Computed properties of Co4Ru3Al (Cm)

This crystal was derived from Co4Cu3Al (Cm; itself made from Cu by substitution) by replacing Cu by Ru.

Method
PBEsol: plane-wave DFT (VASP), gave the structure
MACE-MPA-0: machine-learned potential, relaxed for itself
TM: meta-GGA DFT (VASP), at the PBEsol geometry
LDA: plane-wave DFT (GPAW), at the PBEsol geometry

Computing times, on virtual CPUs of a shared Intel Xeon server
Method | k-points | One run
PBEsol (VASP) | 15×15×4 | not given
LDA (GPAW) | 15×15×4 | 35 min on 8 CPUs
TM (VASP) | 15×15×4 | not given
MACE-MPA-0 | n/a | under 1 s on 1 CPU
One run is the wall time to compute the 8-atom cell from scratch, at fixed geometry with those k-points, plus any analysis of its bands, orbitals and charges, which differs between methods.

Optical values are for the mean permittivity over polarisations, from direct transitions, broadened by 0.1 eV or more, and lack excitons, local fields and phonons. They have a k-mesh of their own (22×22×6), which can leave them a few per cent off. Free electrons have Gaussian fillings of 0.2 eV here, and an assumed damping of 0.1 eV. In tests on known metals, the reflectance of orange or red light was typically 5 points off, but up to 30 in coloured ones such as copper and gold. In tests on known crystals, the index and extinction at 193 nm were typically 0.1 off, and at times 0.6. TM is Tao and Mo's meta-GGA, which comes from an expansion of the density matrix. The spins were started parallel, and another order may lie lower.

Structure
data_Co4Ru3Al
_symmetry_space_group_name_H-M 'Cm'
_symmetry_Int_Tables_number 8
_cell_length_a 8.812
_cell_length_b 2.667
_cell_length_c 8.484
_cell_angle_alpha 90
_cell_angle_beta 108.41
_cell_angle_gamma 90
loop_
_atom_site_label
_atom_site_fract_x
_atom_site_fract_y
_atom_site_fract_z
Al1 0.2287 0 0.3739
Co1 0.0335 0 0.0056
Co2 0.9752 0 0.4715
Co3 0.4908 0 0.2231
Co4 0.7599 0 0.1514
Ru1 0.4998 0 0.7389
Ru2 0.2753 0 0.9043
Ru3 0.7367 0 0.6313

Stability
At 0 K, MACE-MPA-0 finds a vibration that is very soft or unstable.

Properties
Property | Method and value
Formation energy (eV/atom) | PBEsol gives 0.016, MACE-MPA-0 gives 0.016
Spin moment per atom (μB) | PBEsol gives 0.58, TM gives 0.68, LDA gives 0.51
Volume per atom (Å³) | PBEsol gives 11.82, MACE-MPA-0 gives 12.37
Reflectance at 589 nm (%) | PBEsol gives 70.9
Refractive index at 589 nm | PBEsol gives 3.27
Extinction coefficient at 193 nm | PBEsol gives 2.10

It has no band gap in PBEsol, and the states at the Fermi level are mainly Co d and Ru d.